Relaxed structures: HfFe5Sn2Ge2

Biaxial strain was applied to HfFe5Sn2Ge2 in the (100) plane. Positive strain is tensile. Indices refer to the conventional cell of the ordered crystal (Cm). The atoms and the rest of the lattice relaxed, so that the only stress is the imposed one.

HfFe5Sn2Ge2 (Cm), +1% biaxial strain in the (100) plane, spin-polarized, relaxed in PBE:
{"group": "Cm", "cell": {"a": 9.075, "b": 5.432, "c": 7.241, "beta": 112.44}, "sites": [["Fe", "2a", 0.1076, 0.5, 0.3655], ["Fe", "4b", 0.1458, 0.2492, 0.6767], ["Fe", "4b", 0.3565, 0.2368, 0.3227], ["Ge", "2a", 0.3367, 0, 0.0125], ["Ge", "2a", 0.3925, 0.5, 0.6425], ["Hf", "2a", 0.3929, 0, 0.6593], ["Sn", "2a", 0.0903, 0, 0.3042], ["Sn", "2a", 0.1754, 0.5, 0.0171]]}

HfFe5Sn2Ge2 (Cm), +2% biaxial strain in the (100) plane, spin-polarized, relaxed in PBE:
{"group": "Cm", "cell": {"a": 9.036, "b": 5.485, "c": 7.313, "beta": 112.73}, "sites": [["Fe", "2a", 0.1073, 0.5, 0.3644], ["Fe", "4b", 0.1461, 0.2512, 0.6759], ["Fe", "4b", 0.3558, 0.2338, 0.3232], ["Ge", "2a", 0.3365, 0, 0.0123], ["Ge", "2a", 0.3933, 0.5, 0.6407], ["Hf", "2a", 0.3932, 0, 0.6604], ["Sn", "2a", 0.0889, 0, 0.3062], ["Sn", "2a", 0.1772, 0.5, 0.0178]]}

HfFe5Sn2Ge2 (Cm), +3% biaxial strain in the (100) plane, spin-polarized, relaxed in PBE:
{"group": "Cm", "cell": {"a": 8.993, "b": 5.539, "c": 7.384, "beta": 113.0}, "sites": [["Fe", "2a", 0.1068, 0.5, 0.3628], ["Fe", "4b", 0.1465, 0.253, 0.6749], ["Fe", "4b", 0.3548, 0.2312, 0.3238], ["Ge", "2a", 0.3362, 0, 0.0119], ["Ge", "2a", 0.3941, 0.5, 0.6397], ["Hf", "2a", 0.3937, 0, 0.6615], ["Sn", "2a", 0.0875, 0, 0.308], ["Sn", "2a", 0.179, 0.5, 0.0185]]}

HfFe5Sn2Ge2 (Cm), +3% biaxial strain in the (100) plane, other dimensions held, spin-polarized, relaxed in PBE:
{"group": "Cm", "cell": {"a": 9.156, "b": 5.539, "c": 7.384, "beta": 112.78}, "sites": [["Fe", "2a", 0.1056, 0.5, 0.3662], ["Fe", "4b", 0.1476, 0.2517, 0.6767], ["Fe", "4b", 0.3546, 0.2303, 0.321], ["Ge", "2a", 0.3357, 0, 0.0102], ["Ge", "2a", 0.3932, 0.5, 0.6367], ["Hf", "2a", 0.3951, 0, 0.6605], ["Sn", "2a", 0.0889, 0, 0.3125], ["Sn", "2a", 0.1771, 0.5, 0.0185]]}
